Monoclinic BaSr2Pb3SeS5 from first principles

BaSr2Pb3SeS5 was built from CaPbS2 (R-3m) by replacing 33.3% of the Ca by Ba in an ordered pattern, then replacing Ca by Sr, then replacing 16.7% of the S by Se in an ordered pattern.

Structure relaxed by HSE06 in our DFT code. Relaxed separately: r2SCAN (our DFT code) and the machine-learned potential PET-MAD-S 1.6.

Computing times, on virtual CPUs of a shared AMD EPYC server
Method | k-points | One run
HSE06 (our DFT code) | 2×2×2 | 70 s on 1 CPU
r2SCAN (our DFT code) | 4×4×4 | 1.9 min on 1 CPU
GLLB-SC (GPAW) | 4×4×4 | not given
PET-MAD-S 1.6 | n/a | under 1 s on 1 CPU
One run is the wall time to compute the 12-atom cell from scratch, at fixed geometry with those k-points, plus any analysis of its bands, orbitals and charges, which differs between methods. Semilocal runs correct the energies, forces and stresses of HSE06 (our DFT code) for a coarse k-mesh, and a single run's time leaves them out.

Spin-orbit coupling is left out of the properties listed below, though the crystal holds Pb. The formation energy's elemental references include the S8 molecule. The HSE06 k-mesh is coarse, which can put its gap about 0.05 eV off.

data_BaSr2Pb3SeS5
_symmetry_space_group_name_H-M 'Cm'
_symmetry_Int_Tables_number 8
_cell_length_a 7.495
_cell_length_b 12.984
_cell_length_c 7.488
_cell_angle_alpha 90
_cell_angle_beta 109.6
_cell_angle_gamma 90
loop_
_atom_site_label
_atom_site_fract_x
_atom_site_fract_y
_atom_site_fract_z
Se1 0.7439 0 0.2543
S1 0.2542 0.1735 0.2536
S2 0.2419 0.3307 0.7475
S3 0.2644 0 0.7524
Ba1 0.0059 0 0.9955
Sr1 0.4953 0.1689 0.9957
Pb1 0.0018 0.1715 0.4964
Pb2 0.4993 0 0.5111

Property | HSE06 | r2SCAN | PET-MAD-S 1.6
Band gap (eV) | 2.40 | 2.09 | n/a
Formation energy (eV/atom) | −1.426 | −1.552 | −1.572
Volume per atom (Å³) | 28.61 | 28.70 | 28.68
Bulk modulus (GPa) | n/a | n/a | 49
Harmonic-mean electron mass (m_e) | n/a | 0.298 | n/a
Harmonic-mean hole mass (m_e) | n/a | 0.40 | n/a

In HSE06 the gap is direct in this ordered cell. GLLB-SC in the program GPAW disagrees on the band gap, giving 3.18 eV.

At 0 K, HSE06 finds no imaginary vibration at the zone centre. Its HSE06 energy of mixing from BaSr2Pb3S6 and BaSr2Pb3Se6 in the C2/m structure is +4 meV/atom.